Relaxed structures: GeSe

Films of GeSe with (11-20) faces were cut to different thicknesses. Each has the bulk's composition, and bare surfaces. The in-plane lattice was held at the bulk's, and all atoms relaxed.

The (11-20) surface of GeSe (R3m), 3.9 Å film, relaxed in PBEsol (GPAW):
4
Lattice="5.5854 0.0005 0 -0.0968 3.9822 0 0 0 14.9576" pbc="T T F"
Se 5.411 2.077 6.617
Ge 2.749 2.073 6.716
Ge 0.004 0.082 8.241
Se 2.667 0.086 8.341

The (11-20) surface of GeSe (R3m), 9.8 Å film, relaxed in PBEsol (GPAW):
10
Lattice="5.5854 0.0005 0 -0.0968 3.9822 0 0 0 20.8305" pbc="T T F"
Se 5.331 2.109 6.584
Ge 2.892 2.059 6.652
Se 2.67 0.063 8.394
Ge 5.511 0.079 8.351
Ge 2.88 2.056 10.415
Se 5.307 2.111 10.415
Se 2.67 0.063 12.437
Ge 5.511 0.079 12.479
Ge 2.892 2.059 14.179
Se 5.331 2.109 14.247

The (11-20) surface of GeSe (R3m), 15.7 Å film, relaxed in PBEsol (GPAW):
16
Lattice="5.5854 0.0005 0 -0.0968 3.9822 0 0 0 26.7033" pbc="T T F"
Se 5.382 2.099 6.48
Ge 2.855 2.073 6.651
Ge 5.554 0.085 8.176
Se 2.679 0.088 8.336
Se 5.371 2.085 10.428
Ge 2.781 2.053 10.571
Ge 5.578 0.065 12.188
Se 2.634 0.088 12.33
Se 5.378 2.079 14.373
Ge 2.737 2.056 14.515
Ge 0.036 0.062 16.133
Se 2.626 0.094 16.275
Se 5.424 2.079 18.367
Ge 2.713 2.076 18.528
Ge 0.11 0.082 20.052
Se 2.638 0.108 20.223

The (11-20) surface of GeSe (R3m), 21.5 Å film, relaxed in PBEsol (GPAW):
22
Lattice="5.5854 0.0005 0 -0.0968 3.9822 0 0 0 32.5762" pbc="T T F"
Se 5.389 2.127 6.535
Ge 2.881 2.092 6.661
Ge 5.557 0.104 8.244
Se 2.689 0.113 8.358
Ge 2.821 2.028 10.53
Se 5.363 2.105 10.459
Se 2.643 0.092 12.348
Ge 5.553 0.057 12.289
Se 5.346 2.099 14.348
Ge 2.792 1.994 14.37
Ge 5.547 0.037 16.288
Se 2.63 0.085 16.288
Ge 2.792 1.994 18.206
Se 5.346 2.099 18.229
Se 2.643 0.092 20.228
Ge 5.553 0.057 20.287
Ge 2.821 2.028 22.046
Se 5.363 2.105 22.117
Se 2.689 0.113 24.218
Ge 5.557 0.104 24.332
Ge 2.881 2.092 25.915
Se 5.389 2.127 26.041
